Ca3AlGaAs4 (C2)

Ca3AlGaAs4 was modelled from Ca3Al2As4 (C2/c) by replacing 50% of the Al by Ga in an ordered pattern.

Method
r2SCAN: meta-GGA DFT (our DFT code), gave the structure
G0W0@r2SCAN: many-body GW (VASP), at the r2SCAN geometry

Computing times, on virtual CPUs of a shared AMD EPYC server
Method | k-points | One run
r2SCAN (our DFT code) | 3×3×3 | 2.3 min on 1 CPU
SCAN (VASP) | 3×3×3 | not given
MGGAC (VASP) | 3×3×3 | not given
HSE06 (our DFT code) | 2×2×2 | 55 s on 2 CPUs
G0W0@r2SCAN (VASP) | 2×2×2 | not given
One run is the wall time to compute the 18-atom cell from scratch, at fixed geometry with those k-points, plus any analysis of its bands, orbitals and charges, which differs between methods.

The G0W0@r2SCAN k-mesh misses a band edge, which was reached by a step of 0.11 eV along the r2SCAN bands.

Structure
The crystal is monoclinic (C2). Its primitive cell in POSCAR format:
Ca3AlGaAs4
1.0
0.1369 -6.4913 -5.0638
0.1369 -6.4913 5.0638
-6.6321 -0.0116 0
Al Ga Ca As
2 2 6 8
Direct
0.0801 0.3288 0.5887
0.6712 0.9199 0.9113
0.9193 0.6757 0.4086
0.3243 0.0807 0.0914
0.9022 0.0978 0.25
0.1018 0.8982 0.75
0.7482 0.4939 0.9811
0.2503 0.504 0.0259
0.5061 0.2518 0.5189
0.496 0.7497 0.4741
0.7832 0.4409 0.4779
0.2189 0.559 0.5231
0.5591 0.2168 0.0221
0.441 0.7811 0.9769
0.0629 0.2417 0.9357
0.9339 0.7568 0.058
0.7583 0.9371 0.5643
0.2432 0.0661 0.442

Stability
At 0 K, r2SCAN finds no imaginary vibration at the zone centre.

Properties
Method | Band gap (eV) | Formation energy (eV/atom) | Volume per atom (Å³) | Mean static permittivity
r2SCAN | 1.25 | −1.093 | 24.22 | 19.0
G0W0@r2SCAN | 1.80 | n/a | n/a | n/a

In r2SCAN the gap is indirect; the valence edge is mainly As p. Local-orbital LDA in the program CP2K disagrees on the band gap, giving 0.70 eV. PBEsol in our DFT code disagrees on the band gap, giving 0.75 eV. r2SCAN+D4 in our DFT code has no result, as its dispersion term jumps near this geometry. The hybrid MN12-SX in the program VASP has no result, as it failed a test of convergence.